Relaxed structures: LaScO2Se

A uniaxial stress strained LaScO2Se along [100]. Positive strain is tensile. Indices refer to the conventional cell of the ordered crystal (Cmcm). The atoms and the rest of the lattice relaxed, so that the only stress is the imposed one.

LaScO2Se (Cmcm), unstable to distortion according to a learned potential, relaxed in PBEsol (Quantum ESPRESSO):
{"group": "Cmcm", "cell": {"a": 5.421, "b": 12.093, "c": 5.347}, "sites": [["La", "4c", 0, 0.1129, 0.75], ["O", "8e", 0.2367, 0.5, 0], ["Sc", "4c", 0, 0.4297, 0.75], ["Se", "4c", 0, 0.25, 0.25]]}

LaScO2Se (Cmcm), unstable to distortion according to a learned potential, relaxed in r2SCAN (VASP):
{"group": "Cmcm", "cell": {"a": 5.476, "b": 12.241, "c": 5.403}, "sites": [["La", "4c", 0, 0.112, 0.75], ["O", "8e", 0.2365, 0.5, 0], ["Sc", "4c", 0, 0.4305, 0.75], ["Se", "4c", 0, 0.2495, 0.25]]}

LaScO2Se (Cmcm), +1.2% uniaxial strain along [100], relaxed in HSE06 (VASP):
{"group": "Cmcm", "cell": {"a": 5.529, "b": 12.217, "c": 5.369}, "sites": [["La", "4c", 0, 0.1113, 0.75], ["O", "8e", 0.2359, 0.5, 0], ["Sc", "4c", 0, 0.4319, 0.75], ["Se", "4c", 0, 0.2517, 0.25]]}

LaScO2Se (Cmcm), +1.2% uniaxial strain along [100], relaxed in PBEsol (Quantum ESPRESSO):
{"group": "Cmcm", "cell": {"a": 5.486, "b": 12.064, "c": 5.328}, "sites": [["La", "4c", 0, 0.1126, 0.75], ["O", "8e", 0.2362, 0.5, 0], ["Sc", "4c", 0, 0.4302, 0.75], ["Se", "4c", 0, 0.2518, 0.25]]}

LaScO2Se (Cmcm), +1.2% uniaxial strain along [100], relaxed in r2SCAN (VASP):
{"group": "Cmcm", "cell": {"a": 5.541, "b": 12.214, "c": 5.382}, "sites": [["La", "4c", 0, 0.1117, 0.75], ["O", "8e", 0.2359, 0.5, 0], ["Sc", "4c", 0, 0.431, 0.75], ["Se", "4c", 0, 0.2514, 0.25]]}

LaScO2Se (Cmcm), +2.4% uniaxial strain along [100], relaxed in HSE06 (VASP):
{"group": "Cmcm", "cell": {"a": 5.595, "b": 12.193, "c": 5.351}, "sites": [["La", "4c", 0, 0.111, 0.75], ["O", "8e", 0.2354, 0.5, 0], ["Sc", "4c", 0, 0.4325, 0.75], ["Se", "4c", 0, 0.2533, 0.25]]}

LaScO2Se (Cmcm), +2.4% uniaxial strain along [100], relaxed in PBEsol (Quantum ESPRESSO):
{"group": "Cmcm", "cell": {"a": 5.551, "b": 12.035, "c": 5.31}, "sites": [["La", "4c", 0, 0.1122, 0.75], ["O", "8e", 0.2357, 0.5, 0], ["Sc", "4c", 0, 0.4308, 0.75], ["Se", "4c", 0, 0.2534, 0.25]]}

LaScO2Se (Cmcm), +2.4% uniaxial strain along [100], relaxed in r2SCAN (VASP):
{"group": "Cmcm", "cell": {"a": 5.607, "b": 12.187, "c": 5.363}, "sites": [["La", "4c", 0, 0.1114, 0.75], ["O", "8e", 0.2354, 0.5, 0], ["Sc", "4c", 0, 0.4315, 0.75], ["Se", "4c", 0, 0.2531, 0.25]]}

LaScO2Se (Cmcm), +3.6% uniaxial strain along [100], relaxed in HSE06 (VASP):
{"group": "Cmcm", "cell": {"a": 5.66, "b": 12.165, "c": 5.334}, "sites": [["La", "4c", 0, 0.1106, 0.75], ["O", "8e", 0.2348, 0.5, 0], ["Sc", "4c", 0, 0.433, 0.75], ["Se", "4c", 0, 0.2547, 0.25]]}

LaScO2Se (Cmcm), +3.6% uniaxial strain along [100], relaxed in PBEsol (Quantum ESPRESSO):
{"group": "Cmcm", "cell": {"a": 5.617, "b": 12.006, "c": 5.293}, "sites": [["La", "4c", 0, 0.1118, 0.75], ["O", "8e", 0.2351, 0.5, 0], ["Sc", "4c", 0, 0.4313, 0.75], ["Se", "4c", 0, 0.2548, 0.25]]}

LaScO2Se (Cmcm), +3.6% uniaxial strain along [100], relaxed in r2SCAN (VASP):
{"group": "Cmcm", "cell": {"a": 5.673, "b": 12.159, "c": 5.345}, "sites": [["La", "4c", 0, 0.111, 0.75], ["O", "8e", 0.2349, 0.5, 0], ["Sc", "4c", 0, 0.4321, 0.75], ["Se", "4c", 0, 0.2545, 0.25]]}

LaScO2Se (Cmcm), +3.6% uniaxial strain along [100], other dimensions held, relaxed in HSE06 (VASP):
{"group": "Cmcm", "cell": {"a": 5.66, "b": 12.243, "c": 5.389}, "sites": [["La", "4c", 0, 0.1103, 0.75], ["O", "8e", 0.2348, 0.5, 0], ["Sc", "4c", 0, 0.4344, 0.75], ["Se", "4c", 0, 0.2537, 0.25]]}

LaScO2Se (Cmcm), +3.6% uniaxial strain along [100], other dimensions held, relaxed in PBEsol (Quantum ESPRESSO):
{"group": "Cmcm", "cell": {"a": 5.617, "b": 12.093, "c": 5.347}, "sites": [["La", "4c", 0, 0.1114, 0.75], ["O", "8e", 0.2351, 0.5, 0], ["Sc", "4c", 0, 0.4327, 0.75], ["Se", "4c", 0, 0.2537, 0.25]]}

LaScO2Se (Cmcm), +3.6% uniaxial strain along [100], other dimensions held, relaxed in r2SCAN (VASP):
{"group": "Cmcm", "cell": {"a": 5.673, "b": 12.241, "c": 5.403}, "sites": [["La", "4c", 0, 0.1106, 0.75], ["O", "8e", 0.2349, 0.5, 0], ["Sc", "4c", 0, 0.4335, 0.75], ["Se", "4c", 0, 0.2534, 0.25]]}
